Relaxed structures: WSBr4

Hydrostatic pressure was applied to WSBr4. The atoms and the lattice relaxed at each pressure.

WSBr4 (P-1), relaxed in HSE06+D3 (VASP):
{"group": "P-1", "cell": {"a": 6.602, "b": 7.739, "c": 8.624, "alpha": 100.0, "beta": 111.44, "gamma": 95.01}, "sites": [["Br", "2i", 0.1226, 0.7604, 0.0283], ["Br", "2i", 0.1586, 0.6612, 0.4013], ["Br", "2i", 0.2996, 0.1723, 0.423], ["Br", "2i", 0.3357, 0.0702, 0.7941], ["S", "2i", 0.4971, 0.5191, 0.7939], ["W", "2i", 0.4294, 0.7282, 0.2806]]}

WSBr4 (P-1), at 0.5 GPa, relaxed in HSE06+D3 (VASP):
{"group": "P-1", "cell": {"a": 6.458, "b": 7.378, "c": 8.44, "alpha": 101.25, "beta": 110.9, "gamma": 93.78}, "sites": [["Br", "2i", 0.1156, 0.7591, 0.0212], ["Br", "2i", 0.151, 0.6604, 0.4045], ["Br", "2i", 0.2987, 0.1603, 0.4139], ["Br", "2i", 0.3322, 0.063, 0.7961], ["S", "2i", 0.4911, 0.5256, 0.7917], ["W", "2i", 0.4255, 0.7346, 0.2812]]}

WSBr4 (P-1), at 0.5 GPa, relaxed in rev-vdW-DF2 (VASP):
{"group": "P-1", "cell": {"a": 6.333, "b": 7.031, "c": 8.229, "alpha": 102.93, "beta": 110.36, "gamma": 91.45}, "sites": [["Br", "2i", 0.1069, 0.7494, 0.0061], ["Br", "2i", 0.1411, 0.6622, 0.4108], ["Br", "2i", 0.2945, 0.1523, 0.4017], ["Br", "2i", 0.3254, 0.0674, 0.8048], ["S", "2i", 0.4824, 0.5429, 0.7864], ["W", "2i", 0.4198, 0.7384, 0.2806]]}

WSBr4 (P-1), at 0.5 GPa, relaxed in r2SCAN+D3(BJ) (VASP):
{"group": "P-1", "cell": {"a": 6.322, "b": 7.135, "c": 8.313, "alpha": 102.05, "beta": 110.87, "gamma": 92.62}, "sites": [["Br", "2i", 0.1057, 0.7551, 0.0117], ["Br", "2i", 0.1419, 0.6581, 0.4057], ["Br", "2i", 0.2937, 0.1557, 0.4068], ["Br", "2i", 0.3281, 0.0605, 0.7998], ["S", "2i", 0.4858, 0.5352, 0.7914], ["W", "2i", 0.4216, 0.737, 0.2802]]}

WSBr4 (P-1), at 1 GPa, relaxed in HSE06+D3 (VASP):
{"group": "P-1", "cell": {"a": 6.376, "b": 7.178, "c": 8.315, "alpha": 102.06, "beta": 110.6, "gamma": 92.8}, "sites": [["Br", "2i", 0.1116, 0.756, 0.0149], ["Br", "2i", 0.1468, 0.6604, 0.4071], ["Br", "2i", 0.2978, 0.1538, 0.4079], ["Br", "2i", 0.3296, 0.0628, 0.7992], ["S", "2i", 0.4872, 0.5305, 0.7894], ["W", "2i", 0.4224, 0.738, 0.281]]}

WSBr4 (P-1), at 1 GPa, relaxed in rev-vdW-DF2 (VASP):
{"group": "P-1", "cell": {"a": 6.282, "b": 6.959, "c": 8.162, "alpha": 103.14, "beta": 110.29, "gamma": 91.13}, "sites": [["Br", "2i", 0.1049, 0.7477, 0.0029], ["Br", "2i", 0.1389, 0.662, 0.4118], ["Br", "2i", 0.2929, 0.152, 0.3998], ["Br", "2i", 0.3233, 0.0686, 0.8066], ["S", "2i", 0.4811, 0.5467, 0.7862], ["W", "2i", 0.4191, 0.7381, 0.2799]]}

WSBr4 (P-1), at 1 GPa, relaxed in r2SCAN+D3(BJ) (VASP):
{"group": "P-1", "cell": {"a": 6.269, "b": 7.047, "c": 8.245, "alpha": 102.31, "beta": 110.78, "gamma": 92.26}, "sites": [["Br", "2i", 0.1032, 0.7535, 0.0085], ["Br", "2i", 0.1395, 0.6576, 0.4067], ["Br", "2i", 0.2922, 0.1544, 0.4045], ["Br", "2i", 0.3263, 0.0606, 0.8014], ["S", "2i", 0.4842, 0.5384, 0.791], ["W", "2i", 0.4204, 0.7375, 0.2797]]}

WSBr4 (P-1), at 2 GPa, relaxed in HSE06+D3 (VASP):
{"group": "P-1", "cell": {"a": 6.259, "b": 6.99, "c": 8.158, "alpha": 102.64, "beta": 110.39, "gamma": 91.93}, "sites": [["Br", "2i", 0.1063, 0.7519, 0.0072], ["Br", "2i", 0.1419, 0.6599, 0.4097], ["Br", "2i", 0.2944, 0.1513, 0.4027], ["Br", "2i", 0.3255, 0.0644, 0.8033], ["S", "2i", 0.4836, 0.5383, 0.7883], ["W", "2i", 0.4199, 0.7387, 0.2796]]}

WSBr4 (P-1), at 2 GPa, relaxed in rev-vdW-DF2 (VASP):
{"group": "P-1", "cell": {"a": 6.205, "b": 6.846, "c": 8.058, "alpha": 103.5, "beta": 110.16, "gamma": 90.62}, "sites": [["Br", "2i", 0.1023, 0.7448, 0.998], ["Br", "2i", 0.1358, 0.6621, 0.4134], ["Br", "2i", 0.2904, 0.1519, 0.3971], ["Br", "2i", 0.32, 0.071, 0.8096], ["S", "2i", 0.4793, 0.5531, 0.7858], ["W", "2i", 0.4181, 0.7375, 0.279]]}

WSBr4 (P-1), at 2 GPa, relaxed in r2SCAN+D3(BJ) (VASP):
{"group": "P-1", "cell": {"a": 6.187, "b": 6.923, "c": 8.135, "alpha": 102.68, "beta": 110.63, "gamma": 91.74}, "sites": [["Br", "2i", 0.0999, 0.7508, 0.0036], ["Br", "2i", 0.1361, 0.6573, 0.4085], ["Br", "2i", 0.2899, 0.1531, 0.4012], ["Br", "2i", 0.3232, 0.0618, 0.804], ["S", "2i", 0.482, 0.5441, 0.7904], ["W", "2i", 0.4189, 0.7377, 0.2789]]}
